Relaxed structures from a DFT study of F on Te's site in Sb2Te3 (R-3m)

They can include metastable forms and reference structures, such as a clean host or a free molecule. Learned potentials proposed many of the starting structures, and made any amorphous part.

A periodic cell (FSb20Te29, charge +1), relaxed in r2SCAN+rVV10:
50
Lattice="10.7161 -3.7122 0 -4.2864 2.4748 -10.3073 0 14.8487 0" pbc="T T T"
Te 4.303 2.439 -10.284
Te -0.025 2.467 -10.258
Te -2.189 6.14 -10.286
Te 2.125 6.177 -10.289
Te 6.433 6.19 -10.295
Te 0.011 9.893 -10.293
Te 4.323 9.952 -10.265
Te -2.15 13.647 -10.266
Sb 2.121 1.271 -8.382
Sb 4.245 4.928 -8.373
Sb -2.107 8.627 -8.396
Sb 2.204 8.638 -8.368
Sb -0.044 12.358 -8.441
Sb -0.025 4.958 -8.289
Sb 6.435 8.635 -8.319
Sb 4.304 12.362 -8.177
Sb -2.167 16.132 -8.226
Sb 6.391 1.283 -8.118
Te -2.137 11.104 -6.667
Te 2.171 11.171 -6.65
Te -0.111 14.937 -6.65
Te 2.123 3.727 -6.637
Te 6.411 3.696 -6.605
Te 4.28 7.402 -6.633
Te 0.014 7.465 -6.644
Te 4.207 0.05 -6.487
Te -2.137 3.786 -6.494
Te 6.397 11.105 -6.54
Te 8.583 9.852 -3.758
Te 2.209 13.579 -3.777
Te 0.026 2.489 -3.712
Te 6.529 -1.316 -3.632
Te 4.258 2.416 -3.622
Te 8.576 2.511 -3.613
Te 6.421 6.149 -3.633
Te 2.134 6.194 -3.642
Te 4.319 9.878 -3.637
Te 0.026 9.952 -3.647
Sb 8.652 -2.526 -2.052
Sb 0.037 12.43 -2.143
Sb 1.973 1.12 -2.007
Sb 4.21 4.89 -1.961
Sb 6.447 8.643 -1.975
Sb 6.426 1.237 -1.927
Sb -0.011 4.978 -1.938
Sb 8.546 4.983 -1.896
Sb 2.165 8.688 -1.921
Sb 4.348 12.337 -1.894
F 0.183 0.06 -1.158
Te 6.449 11.13 -0.006

A periodic cell (FSb20Te29, charge -1), relaxed in r2SCAN+rVV10:
50
Lattice="10.7161 -3.7122 0 -4.2864 2.4748 -10.3073 0 14.8487 0" pbc="T T T"
Te 4.336 2.408 -10.282
Te -2.186 6.126 -10.287
Te 2.124 6.181 -10.293
Te 6.411 6.196 -10.287
Te 4.304 9.974 -10.29
Te 2.147 13.631 -10.297
Te -2.191 13.719 -10.277
Te -0.035 2.468 -10.233
Sb 6.551 0.561 -8.408
Sb 2.166 8.676 -8.375
Sb 6.412 8.661 -8.352
Sb -0.078 12.483 -8.351
Sb 2.082 1.214 -8.302
Sb 4.364 4.857 -8.273
Sb 0.07 4.995 -8.346
Sb -2.222 8.585 -8.3
Sb -2.465 16.423 -8.292
Sb 4.288 12.382 -8.187
Te 4.261 7.46 -6.654
Te -2.179 11.142 -6.662
Te 2.117 11.14 -6.664
Te 2.143 3.731 -6.607
Te 6.392 3.714 -6.616
Te 0 7.454 -6.639
Te 6.37 11.169 -6.568
Te -0.025 14.863 -6.624
Te 4.334 0.018 -6.548
Te -2.128 3.811 -6.477
Te 8.542 9.856 -3.782
Te 2.225 13.571 -3.799
Te 0.038 2.467 -3.721
Te -0.012 9.922 -3.671
Te 6.522 -1.319 -3.596
Te 4.276 2.411 -3.596
Te 8.55 2.496 -3.58
Te 2.13 6.221 -3.615
Te 6.385 6.18 -3.628
Te 4.273 9.909 -3.625
Sb 2.129 1.192 -2.084
Sb -0.005 12.529 -2.13
Sb 8.65 -2.581 -2.046
Sb -0.023 4.948 -1.924
Sb 4.206 4.932 -1.872
Sb 8.54 5.028 -1.936
Sb 6.349 8.627 -1.924
Sb 2.099 8.722 -1.908
Sb 4.292 12.359 -1.894
Sb 6.487 1.172 -1.801
F -0.057 14.622 -1.244
Te 4.266 7.443 -0.005

A periodic cell (FSb20Te29, charge +1), relaxed in r2SCAN+rVV10:
50
Lattice="10.7161 -3.7122 0 -4.2864 2.4748 -10.3073 0 14.8487 0" pbc="T T T"
Te 0.005 2.471 -10.283
Te 4.317 2.481 -10.261
Sb -2.147 8.663 -8.407
Sb 4.32 12.372 -8.403
Sb -2.115 16.121 -8.361
Sb 2.149 1.209 -8.343
Sb 6.422 1.249 -8.317
Sb -0.043 4.929 -8.296
Sb 4.28 4.908 -8.276
Sb 6.37 8.61 -8.336
Sb 2.09 8.736 -8.289
Sb -0.009 12.391 -8.333
Te -2.171 11.14 -6.671
Te 6.441 11.112 -6.709
Te 4.314 -0.048 -6.619
Te -2.168 3.693 -6.587
Te 2.133 3.703 -6.61
Te 6.431 3.741 -6.628
Te -0.029 7.455 -6.631
Te 4.245 7.452 -6.619
Te 2.125 11.159 -6.64
Te -0.009 14.838 -6.628
Te 2.138 6.128 -3.763
Te 0.014 9.889 -3.753
Te -0.001 2.436 -3.693
Te 8.573 2.437 -3.703
Te 4.339 2.464 -3.673
Te 6.438 6.194 -3.736
Te 4.29 9.92 -3.694
Te 8.539 9.941 -3.702
Te 2.138 13.59 -3.696
F 7.041 -1.481 -2.914
Sb 8.578 4.99 -2.089
Sb 2.089 8.62 -2.058
Sb 2.146 1.243 -2.006
Sb -0.005 4.938 -2.017
Sb 4.247 4.986 -2.017
Sb 6.415 8.688 -2.021
Sb -0.085 12.426 -2.034
Sb 8.54 -2.413 -1.928
Sb 6.42 1.424 -1.866
Sb 4.151 12.3 -1.908
Te 6.44 3.685 -0.082
Te 0.009 7.42 -0.065
Te 8.571 7.411 -0.064
Te 2.173 11.15 -0.12
Te 0.024 -0.005 -0.015
Te 2.153 3.692 -0.022
Te 4.28 7.418 -0.032
Te 6.419 11.129 -0.009

A periodic cell (FSb20Te29, charge -1), relaxed in r2SCAN+rVV10:
50
Lattice="10.7161 -3.7122 0 -4.2864 2.4748 -10.3073 0 14.8487 0" pbc="T T T"
Te 4.272 2.481 -10.297
Te 2.148 13.675 -10.305
Te -4.234 17.299 -10.293
Te 0.001 2.527 -10.248
Sb 2.202 8.566 -8.485
Sb 6.517 8.71 -8.459
Sb 4.261 12.368 -8.369
Sb 6.398 1.24 -8.33
Sb 2.146 1.257 -8.28
Sb 4.301 4.961 -8.35
Sb -2.13 8.675 -8.333
Sb 0.067 12.386 -8.334
Sb -2.117 16.128 -8.31
Sb -0.048 4.964 -8.236
Te 4.288 7.474 -6.701
Te 2.143 11.105 -6.689
Te 6.453 11.126 -6.694
Te -2.157 11.176 -6.667
Te 4.293 -0.007 -6.588
Te 2.109 3.779 -6.591
Te 6.403 3.756 -6.636
Te -0.028 7.495 -6.62
Te -0.002 14.888 -6.588
Te -2.26 3.704 -6.53
Te 8.499 2.404 -3.68
Te 0.038 2.451 -3.691
Te 4.304 2.491 -3.681
Te 2.139 6.206 -3.701
Te 6.408 6.23 -3.696
Te -0.018 9.88 -3.702
Te 8.614 9.892 -3.674
Te 4.332 10.05 -3.661
Te 2.159 13.615 -3.688
F 7.243 -1.67 -3.169
Sb 6.291 1.105 -2.095
Sb 4.345 12.589 -2.088
Sb 8.648 -2.474 -1.967
Sb 2.141 1.269 -1.956
Sb 8.509 4.915 -2.038
Sb -0.029 4.959 -1.967
Sb 4.252 5.01 -2
Sb 2.141 8.723 -1.992
Sb 6.416 8.749 -1.976
Sb 0.003 12.354 -1.988
Te 6.363 3.616 -0.051
Te 2.238 11.211 -0.073
Te 2.127 3.732 -0.01
Te -0.014 7.427 -0.049
Te 8.551 7.428 -0.026
Te 4.268 7.476 -0.018

A periodic cell (FSb20Te29, charge +1), relaxed in r2SCAN+rVV10:
50
Lattice="10.7161 -3.7122 0 -4.2864 2.4748 -10.3073 0 14.8487 0" pbc="T T T"
Te 0.005 2.476 -10.293
Te -2.172 6.162 -10.3
Te 4.339 9.946 -10.292
Te -2.124 13.659 -10.277
Sb 0.009 12.379 -8.463
Sb 2.173 1.268 -8.381
Sb 4.274 4.942 -8.402
Sb 2.232 8.621 -8.39
Sb -2.074 8.663 -8.387
Sb 0.002 4.949 -8.318
Sb 6.48 8.668 -8.348
Sb 4.318 12.37 -8.243
Sb -2.136 16.129 -8.238
Sb 6.42 1.291 -8.148
Te 2.145 3.743 -6.66
Te 4.304 7.408 -6.665
Te 0.036 7.468 -6.663
Te -2.11 11.127 -6.678
Te 2.203 11.189 -6.686
Te -0.076 14.941 -6.664
Te 6.42 3.694 -6.626
Te 6.421 11.124 -6.565
Te 4.229 0.046 -6.531
Te -2.12 3.793 -6.52
Te 8.615 9.858 -3.77
Te 2.212 13.605 -3.781
Te 6.533 -1.298 -3.67
Te 0.057 2.507 -3.723
Te 2.16 6.22 -3.661
Te 6.425 6.151 -3.656
Te 4.341 9.894 -3.665
Te 0.049 9.954 -3.672
Te 4.246 2.424 -3.616
Te 8.594 2.505 -3.644
Sb 0.051 12.392 -2.158
Sb 8.787 -2.574 -2.012
Sb 2.071 1.211 -2.026
Sb 6.469 1.178 -1.955
Sb 4.235 4.937 -1.965
Sb 0.019 4.994 -1.955
Sb 6.473 8.664 -1.991
Sb 4.38 12.382 -1.977
Sb 8.555 4.962 -1.916
Sb 2.195 8.706 -1.929
F -0.113 0.208 -1.123
Te 8.62 -0.032 -0.004
Te 6.435 3.706 -0.005
Te 0.023 7.445 -0.008
Te 4.32 7.434 -0.005
Te 6.478 11.14 -0.018

A periodic cell (FSb20Te29, charge +1), relaxed in r2SCAN+rVV10:
50
Lattice="10.7161 -3.7122 0 -4.2864 2.4748 -10.3073 0 14.8487 0" pbc="T T T"
Te 4.299 2.422 -10.28
Te -0.026 2.458 -10.265
Te -2.198 6.14 -10.283
Te 2.122 6.169 -10.284
Te 6.418 6.185 -10.295
Te -0.007 9.894 -10.289
Te 4.302 9.946 -10.272
Te -2.169 13.656 -10.264
Sb 2.13 1.262 -8.37
Sb 4.242 4.932 -8.373
Sb -2.11 8.64 -8.377
Sb 2.189 8.63 -8.374
Sb -0.059 12.368 -8.438
Sb -0.017 4.959 -8.296
Sb 6.422 8.645 -8.328
Sb 4.281 12.35 -8.21
Sb -2.175 16.126 -8.227
Sb 6.402 1.278 -8.083
Te -2.156 11.106 -6.658
Te 2.153 11.173 -6.661
Te 2.117 3.718 -6.636
Te 6.395 3.698 -6.581
Te 4.266 7.401 -6.635
Te 0.008 7.459 -6.639
Te 6.377 11.11 -6.553
Te -0.121 14.931 -6.646
Te 4.194 0.034 -6.498
Te -2.14 3.776 -6.485
Te 8.552 9.834 -3.775
Te 2.185 13.591 -3.778
Te 0.024 2.475 -3.709
Te 6.531 -1.327 -3.621
Te 4.232 2.405 -3.593
Te 8.565 2.49 -3.611
Te 6.394 6.134 -3.639
Te 2.123 6.193 -3.633
Te 4.292 9.873 -3.649
Te 0.01 9.952 -3.647
Sb 0.001 12.497 -2.108
Sb 8.692 -2.6 -2.039
Sb 2.064 1.176 -2.048
Sb 6.412 8.637 -1.978
Sb 6.46 1.185 -1.883
Sb 4.198 4.92 -1.929
Sb -0.011 4.967 -1.933
Sb 8.551 4.98 -1.924
Sb 2.12 8.712 -1.936
Sb 4.34 12.346 -1.923
F -0.078 14.729 -1.202
Te 6.429 11.117 -0.012

A periodic cell (FSb20Te29, charge -1), relaxed in r2SCAN+rVV10:
50
Lattice="10.7161 -3.7122 0 -4.2864 2.4748 -10.3073 0 14.8487 0" pbc="T T T"
Te 4.326 2.387 -10.282
Te -2.208 6.113 -10.276
Te 2.104 6.169 -10.291
Te 6.401 6.185 -10.284
Te -0.031 9.902 -10.306
Te 4.291 9.958 -10.285
Te 2.137 13.617 -10.296
Te -2.196 13.706 -10.263
Te -0.055 2.457 -10.231
Sb 6.525 0.579 -8.401
Sb 2.166 8.654 -8.355
Sb 2.062 1.196 -8.309
Sb 4.349 4.831 -8.287
Sb 0.047 4.97 -8.334
Sb -2.233 8.562 -8.306
Sb 6.414 8.653 -8.339
Sb -0.084 12.465 -8.348
Sb -2.484 16.416 -8.295
Sb 4.288 12.377 -8.179
Te 4.251 7.435 -6.655
Te -2.19 11.128 -6.658
Te 2.113 11.13 -6.661
Te 2.128 3.716 -6.613
Te 6.375 3.695 -6.623
Te -0.02 7.44 -6.635
Te 6.363 11.165 -6.557
Te -0.052 14.861 -6.635
Te 4.308 0.01 -6.549
Te -2.144 3.8 -6.474
Te 8.534 9.835 -3.783
Te 2.2 13.562 -3.799
Te 0.021 2.467 -3.726
Te 6.493 -1.328 -3.613
Te 4.245 2.392 -3.59
Te 8.535 2.488 -3.579
Te 2.114 6.22 -3.603
Te 6.369 6.165 -3.62
Te -0.027 9.936 -3.638
Te 4.275 9.894 -3.623
Sb 2.067 1.16 -2.079
Sb -0.013 12.464 -2.147
Sb 8.677 -2.604 -2.043
Sb -0.041 4.941 -1.915
Sb 4.193 4.906 -1.876
Sb 8.503 5 -1.907
Sb 6.346 8.615 -1.915
Sb 2.121 8.704 -1.874
Sb 4.294 12.348 -1.907
Sb 6.453 1.151 -1.827
F -0.086 14.798 -1.277

A periodic cell (FSb20Te29, charge -1), relaxed in r2SCAN+rVV10:
50
Lattice="10.7161 -3.7122 0 -4.2864 2.4748 -10.3073 0 14.8487 0" pbc="T T T"
Te 4.328 2.409 -10.274
Te -2.2 6.124 -10.288
Te 2.115 6.181 -10.291
Te 6.393 6.192 -10.29
Te 4.284 9.966 -10.295
Te 2.13 13.628 -10.304
Te -2.207 13.716 -10.283
Te -0.047 2.466 -10.236
Sb 6.541 0.501 -8.43
Sb 2.139 8.674 -8.371
Sb 6.391 8.66 -8.363
Sb -0.095 12.476 -8.355
Sb 2.082 1.208 -8.306
Sb 4.352 4.868 -8.26
Sb 0.065 4.994 -8.349
Sb -2.241 8.592 -8.293
Sb -2.453 16.394 -8.277
Sb 4.274 12.377 -8.204
Te 4.245 7.466 -6.651
Te -2.193 11.144 -6.664
Te 2.1 11.144 -6.67
Te 4.325 0.013 -6.552
Te 2.128 3.724 -6.607
Te 6.377 3.731 -6.606
Te -0.016 7.451 -6.638
Te 6.351 11.16 -6.57
Te -0.039 14.863 -6.626
Te -2.142 3.809 -6.482
Te 8.517 9.859 -3.775
Te 2.187 13.588 -3.783
Te 0.023 2.459 -3.712
Te -0.037 9.899 -3.691
Te 6.506 -1.319 -3.601
Te 4.266 2.408 -3.602
Te 8.541 2.486 -3.586
Te 2.121 6.209 -3.622
Te 6.366 6.178 -3.639
Te 4.253 9.907 -3.636
Sb 2.144 1.219 -2.072
Sb -0.045 12.528 -2.1
Sb 8.61 -2.582 -2.033
Sb 8.529 5.021 -1.959
Sb -0.026 4.934 -1.931
Sb 4.197 4.927 -1.869
Sb 6.325 8.622 -1.933
Sb 2.068 8.719 -1.931
Sb 4.259 12.362 -1.906
Sb 6.493 1.163 -1.793
F -0.154 14.514 -1.142
Te 4.246 7.441 -0.006

A periodic cell (FSb38Te56, charge +1), relaxed in r2SCAN+rVV10:
95
Lattice="-4.2864 9.8991 -10.3073 -15.0026 3.7122 0 -4.2864 12.3739 10.3073" pbc="T T T"
Sb -12.893 12.433 -8.429
Sb -6.428 8.677 -8.255
Sb -17.196 12.367 -8.258
Sb -8.629 12.371 -8.329
Te -10.766 11.149 -6.683
Te -15.121 11.196 -6.728
Te -12.877 14.853 -6.668
Te -8.584 14.864 -6.664
Te -4.287 7.383 -6.577
Te -6.469 11.155 -6.569
Te -17.129 14.858 -6.583
Te -10.775 6.155 -3.625
Te -6.439 6.163 -3.597
Te -17.154 9.915 -3.629
Te -12.874 9.904 -3.634
Te -8.607 9.896 -3.606
Te -4.309 9.903 -3.649
Te -15.003 13.623 -3.641
Te -10.706 13.642 -3.631
Te -6.443 13.657 -3.623
Te -17.152 17.322 -3.643
Te -12.857 17.337 -3.622
Te -8.572 17.458 -3.56
Sb -8.604 4.95 -1.964
Sb -6.458 8.675 -1.965
Sb -17.133 12.407 -1.957
Sb -12.841 12.365 -1.992
Sb -8.544 12.403 -1.976
Sb -19.289 16.074 -1.965
Sb -14.995 16.114 -1.957
Sb -17.126 19.806 -1.98
Sb -8.544 19.9 -2.029
Sb -4.241 4.99 -1.918
Sb -10.732 8.618 -1.926
Sb -15.004 8.692 -1.926
Sb -10.727 16.119 -1.894
Sb -6.397 16.134 -1.885
Sb -12.849 19.804 -1.923
Te -10.759 3.707 0.008
Te -6.436 3.72 0.03
Te -2.142 3.694 0.018
Te -12.893 7.396 0.005
Te -8.598 7.415 0.007
Te -4.293 7.432 0.011
Te -15.012 11.142 -0.019
Te -10.723 11.128 0.009
Te -6.429 11.131 0.006
Te -17.15 14.859 0.003
Te -12.858 14.85 0.01
Te -8.574 14.852 0.023
Te -19.29 18.558 0.009
Te -14.989 18.571 -0.008
Te -10.703 18.583 0.017
Te -21.442 22.303 0.01
Te -17.153 22.276 -0.014
Te -12.839 22.285 0.015
Sb -17.204 9.852 1.882
Sb -12.835 9.866 1.865
Sb -12.837 17.284 1.873
Sb -19.35 20.988 1.9
Sb -15.024 21.081 1.911
Sb -10.751 6.18 1.954
Sb -6.454 6.185 1.991
Sb -8.584 9.874 1.966
Sb -4.289 9.904 1.974
Sb -15.036 13.589 2
Sb -10.737 13.584 1.979
Sb -6.458 13.586 1.968
Sb -17.138 17.318 1.985
Sb -8.592 17.302 1.967
Sb -15.042 6.123 2.059
Te -15.015 8.513 3.572
Te -10.727 8.662 3.626
Te -17.14 12.337 3.639
Te -12.876 12.33 3.63
Te -14.973 16.096 3.626
Te -10.72 16.075 3.633
Te -6.426 16.071 3.637
Te -17.14 19.831 3.606
Te -12.773 19.855 3.612
Te -6.425 8.671 3.657
Te -8.577 12.359 3.654
Te -19.273 16.093 3.653
Te -6.441 11.145 6.618
Te -17.127 14.842 6.591
Te -19.295 18.601 6.598
Te -15.003 11.129 6.676
Te -10.702 11.142 6.679
Te -12.832 14.844 6.678
Te -8.48 14.807 6.729
Sb -14.976 13.636 8.335
Sb -6.35 13.611 8.265
Sb -17.316 17.235 8.336
Sb -10.685 13.588 8.403
F -19.076 16.231 9.27

A periodic cell (FSb38Te56, charge -1), relaxed in r2SCAN+rVV10:
95
Lattice="-4.2864 9.8991 -10.3073 -15.0026 3.7122 0 -4.2864 12.3739 10.3073" pbc="T T T"
Sb -8.578 12.367 -8.371
Sb -19.237 15.308 -8.426
Sb -12.96 12.357 -8.291
Sb -17.543 12.643 -8.307
Sb -6.414 8.635 -8.196
Te -15.026 11.133 -6.677
Te -10.685 11.139 -6.682
Te -8.537 14.83 -6.671
Te -12.859 14.86 -6.665
Te -4.299 7.406 -6.568
Te -6.394 11.095 -6.595
Te -17.115 14.899 -6.561
Te -4.278 9.902 -3.653
Te -12.845 17.334 -3.65
Te -17.144 17.357 -3.651
Te -6.411 6.133 -3.571
Te -10.74 6.156 -3.64
Te -17.124 9.902 -3.615
Te -12.826 9.891 -3.615
Te -8.586 9.889 -3.598
Te -14.982 13.604 -3.647
Te -10.695 13.632 -3.643
Te -6.427 13.679 -3.618
Te -8.566 17.428 -3.614
Sb -12.847 4.949 -2.058
Sb -6.354 8.643 -1.989
Sb -8.562 12.339 -1.971
Sb -17.121 12.385 -1.952
Sb -12.804 12.367 -1.967
Sb -14.997 16.094 -1.983
Sb -10.678 16.145 -1.964
Sb -19.313 16.154 -1.952
Sb -17.138 19.83 -1.976
Sb -8.546 20.024 -2.033
Sb -8.556 4.925 -1.911
Sb -14.986 8.693 -1.933
Sb -6.442 16.21 -1.906
Sb -12.844 19.798 -1.949
Sb -4.181 4.907 -1.822
Sb -10.76 8.654 -1.845
Te -2.063 3.645 0.002
Te -10.756 3.717 0.042
Te -6.386 3.7 0.021
Te -12.879 7.404 0.029
Te -8.551 7.42 0.039
Te -4.263 7.424 -0.004
Te -14.986 11.132 -0.014
Te -10.699 11.145 -0.014
Te -6.414 11.14 -0.007
Te -17.137 14.86 -0.01
Te -12.853 14.855 -0.013
Te -8.55 14.883 0
Te -19.278 18.576 -0.028
Te -14.98 18.578 -0.039
Te -10.688 18.601 -0.002
Te -17.136 22.293 -0.017
Te -12.797 22.256 0.002
Te -21.455 22.379 0
Sb -10.677 6.208 1.858
Sb -15.019 13.618 1.948
Sb -6.431 13.603 1.917
Sb -17.171 17.331 1.939
Sb -12.85 17.31 1.878
Sb -8.562 17.302 1.896
Sb -15.008 21.061 1.924
Sb -6.413 6.167 1.972
Sb -17.066 9.803 1.974
Sb -12.957 9.823 2.044
Sb -8.595 9.905 1.97
Sb -4.27 9.88 1.959
Sb -10.757 13.616 1.975
Sb -19.342 21.117 1.956
Te -15.001 8.647 3.644
Te -10.706 8.659 3.642
Te -6.411 8.66 3.64
Te -17.131 12.352 3.613
Te -12.843 12.408 3.647
Te -8.561 12.395 3.626
Te -19.268 16.099 3.627
Te -14.983 16.097 3.586
Te -10.702 16.098 3.603
Te -6.418 16.097 3.622
Te -17.146 19.824 3.579
Te -12.871 19.784 3.659
Te -6.445 11.134 6.552
Te -17.088 14.869 6.584
Te -19.258 18.605 6.582
Te -10.69 11.148 6.669
Te -14.994 11.189 6.661
Te -8.471 14.814 6.706
Te -12.797 14.854 6.706
Sb -6.331 13.583 8.219
Sb -14.956 13.612 8.35
Sb -10.638 13.584 8.406
F -4.323 12.199 9.144

A periodic cell (FSb38Te56, charge +1), relaxed in r2SCAN+rVV10:
95
Lattice="-4.2864 9.8991 -10.3073 -15.0026 3.7122 0 -4.2864 12.3739 10.3073" pbc="T T T"
Sb -12.891 12.432 -8.406
Sb -17.199 12.391 -8.257
Sb -8.617 12.381 -8.317
Sb -6.409 8.688 -8.229
Te -15.132 11.201 -6.696
Te -10.771 11.159 -6.641
Te -17.135 14.864 -6.553
Te -12.871 14.858 -6.634
Te -8.586 14.877 -6.635
Te -4.296 7.388 -6.543
Te -6.474 11.162 -6.535
Te -10.759 6.158 -3.656
Te -6.44 6.162 -3.652
Te -17.157 9.907 -3.651
Te -12.89 9.903 -3.676
Te -8.605 9.894 -3.663
Te -4.303 9.902 -3.676
Te -15.004 13.618 -3.672
Te -10.706 13.649 -3.666
Te -17.15 17.32 -3.671
Te -12.855 17.334 -3.654
Te -6.446 13.646 -3.647
Te -8.574 17.442 -3.589
Sb -8.618 4.94 -1.982
Sb -10.746 8.616 -1.955
Sb -6.469 8.663 -1.993
Sb -17.146 12.399 -1.961
Sb -12.854 12.365 -2.008
Sb -8.568 12.389 -1.989
Sb -19.296 16.068 -1.97
Sb -15.006 16.098 -1.968
Sb -17.142 19.794 -1.988
Sb -8.556 19.884 -2.035
Sb -4.263 4.973 -1.933
Sb -15.017 8.678 -1.942
Sb -10.74 16.116 -1.906
Sb -6.413 16.114 -1.896
Sb -12.866 19.799 -1.946
Te -10.764 3.705 0.002
Te -6.436 3.712 0.032
Te -2.147 3.694 0.015
Te -12.893 7.385 0.002
Te -8.6 7.416 -0.004
Te -4.299 7.433 0.005
Te -15.004 11.142 -0.013
Te -10.728 11.13 0.011
Te -6.431 11.13 0.003
Te -12.86 14.848 0.011
Te -8.581 14.847 0.025
Te -17.147 14.861 0.008
Te -19.286 18.559 0.016
Te -14.988 18.572 -0.002
Te -10.702 18.594 0.018
Te -21.433 22.299 0.014
Te -17.154 22.279 -0.009
Te -12.833 22.287 0.018
Sb -17.189 9.873 1.893
Sb -12.829 9.866 1.889
Sb -12.823 17.297 1.898
Sb -19.333 21.003 1.921
Sb -15.008 21.092 1.93
Sb -10.726 6.192 1.972
Sb -6.442 6.196 1.998
Sb -8.576 9.89 1.973
Sb -4.281 9.912 1.983
Sb -15.013 13.597 2.018
Sb -10.728 13.583 1.993
Sb -6.441 13.593 1.975
Sb -17.121 17.333 2.012
Sb -8.582 17.308 1.979
Sb -15.03 6.136 2.057
Te -15.017 8.529 3.604
Te -12.77 19.861 3.625
Te -10.723 8.663 3.664
Te -6.431 8.672 3.682
Te -17.142 12.342 3.666
Te -12.877 12.325 3.674
Te -8.576 12.363 3.682
Te -19.275 16.094 3.687
Te -14.97 16.104 3.677
Te -10.715 16.073 3.671
Te -6.432 16.076 3.664
Te -17.132 19.831 3.663
Te -15.005 11.115 6.644
Te -10.71 11.137 6.647
Te -6.431 11.14 6.583
Te -17.124 14.831 6.559
Te -12.833 14.836 6.641
Te -19.291 18.591 6.565
Te -8.477 14.8 6.7
Sb -14.994 13.623 8.322
Sb -6.356 13.594 8.262
Sb -17.311 17.235 8.304
Sb -10.7 13.587 8.386
F -19.047 16.238 9.252

A periodic cell (FSb38Te56, charge -1), relaxed in r2SCAN+rVV10:
95
Lattice="-4.2864 9.8991 -10.3073 -15.0026 3.7122 0 -4.2864 12.3739 10.3073" pbc="T T T"
Sb -19.212 15.327 -8.413
Sb -12.945 12.369 -8.279
Sb -8.557 12.367 -8.344
Sb -17.544 12.66 -8.302
Sb -6.419 8.639 -8.17
Te -15.009 11.132 -6.634
Te -10.692 11.144 -6.643
Te -6.394 11.097 -6.555
Te -8.536 14.823 -6.624
Te -12.859 14.855 -6.623
Te -4.317 7.415 -6.532
Te -17.119 14.885 -6.513
Te -17.115 9.893 -3.651
Te -12.819 9.892 -3.668
Te -8.574 9.888 -3.658
Te -4.274 9.892 -3.677
Te -14.987 13.607 -3.695
Te -10.689 13.637 -3.684
Te -6.42 13.674 -3.66
Te -12.846 17.333 -3.69
Te -17.144 17.355 -3.689
Te -8.558 17.42 -3.652
Te -10.754 6.145 -3.617
Te -6.422 6.137 -3.631
Sb -6.383 8.632 -2.012
Sb -14.989 8.679 -1.964
Sb -8.566 12.342 -1.997
Sb -17.131 12.374 -1.969
Sb -12.816 12.367 -1.997
Sb -19.323 16.144 -1.974
Sb -15.007 16.086 -2.005
Sb -10.689 16.142 -1.986
Sb -17.15 19.825 -1.997
Sb -12.856 19.8 -1.977
Sb -8.56 20.013 -2.04
Sb -8.566 4.909 -1.924
Sb -10.776 8.66 -1.87
Sb -6.449 16.197 -1.931
Sb -4.193 4.906 -1.848
Te -10.77 3.72 0.035
Te -6.387 3.697 0.026
Te -2.07 3.665 -0.007
Te -12.871 7.388 0.016
Te -8.557 7.418 0.04
Te -4.269 7.425 -0.006
Te -14.98 11.129 -0.016
Te -10.704 11.147 -0.017
Te -6.421 11.146 -0.006
Te -17.137 14.857 -0.007
Te -12.847 14.852 -0.014
Te -8.556 14.886 0.002
Te -19.274 18.575 -0.026
Te -14.981 18.576 -0.035
Te -10.689 18.608 -0.009
Te -17.142 22.299 -0.017
Te -12.796 22.265 -0.003
Te -21.442 22.37 0.003
Sb -10.677 6.204 1.899
Sb -6.421 13.618 1.94
Sb -12.832 17.313 1.898
Sb -8.555 17.319 1.919
Sb -14.997 21.073 1.941
Sb -6.4 6.17 2.001
Sb -17.058 9.82 2.003
Sb -12.927 9.827 2.042
Sb -8.581 9.908 1.987
Sb -4.264 9.886 1.977
Sb -15.008 13.627 1.97
Sb -10.74 13.617 1.998
Sb -17.15 17.347 1.967
Sb -19.325 21.127 1.99
Te -14.976 16.108 3.644
Te -17.13 19.823 3.643
Te -15 8.649 3.671
Te -10.71 8.666 3.682
Te -6.414 8.66 3.678
Te -17.139 12.37 3.657
Te -12.853 12.393 3.676
Te -8.56 12.394 3.666
Te -19.272 16.1 3.662
Te -10.698 16.098 3.652
Te -6.429 16.115 3.659
Te -12.867 19.79 3.651
Te -6.438 11.134 6.519
Te -17.093 14.86 6.54
Te -19.253 18.593 6.543
Te -10.694 11.149 6.626
Te -14.991 11.182 6.623
Te -8.462 14.811 6.682
Te -12.796 14.854 6.655
Sb -6.329 13.568 8.221
Sb -17.156 17.306 8.239
Sb -14.973 13.617 8.322
Sb -10.655 13.583 8.384
F -4.324 12.176 9.142

A periodic cell (FSb20Te29, charge +1), relaxed in r2SCAN+rVV10:
50
Lattice="10.7161 -3.7122 0 -4.2864 2.4748 -10.3073 0 14.8487 0" pbc="T T T"
Te -0.007 2.441 -10.257
Te 4.311 2.421 -10.274
Te -2.177 6.124 -10.276
Te 2.144 6.159 -10.276
Te -4.279 9.88 -10.288
Te 0.008 9.879 -10.28
Te 4.32 9.942 -10.268
Te -2.158 13.641 -10.266
Sb 2.14 1.254 -8.36
Sb 4.261 4.934 -8.363
Sb -2.094 8.627 -8.382
Sb 2.192 8.635 -8.38
Sb -0.055 12.354 -8.426
Sb 0.006 4.96 -8.288
Sb 6.423 8.627 -8.321
Sb 4.296 12.338 -8.198
Sb -2.16 16.121 -8.237
Sb 6.421 1.266 -8.071
Te -2.142 11.098 -6.659
Te 2.161 11.157 -6.654
Te 2.134 3.706 -6.628
Te 6.413 3.685 -6.574
Te 0.03 7.444 -6.632
Te 4.279 7.395 -6.63
Te 6.395 11.093 -6.556
Te -0.116 14.916 -6.646
Te 4.216 0.016 -6.486
Te -2.122 3.762 -6.485
Te 2.205 13.571 -3.772
Te 0.031 2.459 -3.693
Te 8.569 9.838 -3.747
Te 0.024 9.906 -3.674
Te 6.543 -1.334 -3.615
Te 4.255 2.393 -3.588
Te 8.583 2.47 -3.606
Te 6.416 6.122 -3.639
Te 2.147 6.159 -3.64
Te 4.303 9.862 -3.649
Sb 2.099 1.165 -2.051
Sb 0.024 12.529 -2.055
Sb 8.629 -2.561 -2.039
Sb 6.427 8.633 -1.976
Sb 2.109 8.697 -1.978
Sb 6.48 1.202 -1.861
Sb 4.219 4.917 -1.921
Sb 0.009 4.951 -1.921
Sb 8.593 4.98 -1.95
Sb 4.332 12.326 -1.894
F 0.043 14.513 -1.116
Te 6.439 11.103 -0.006
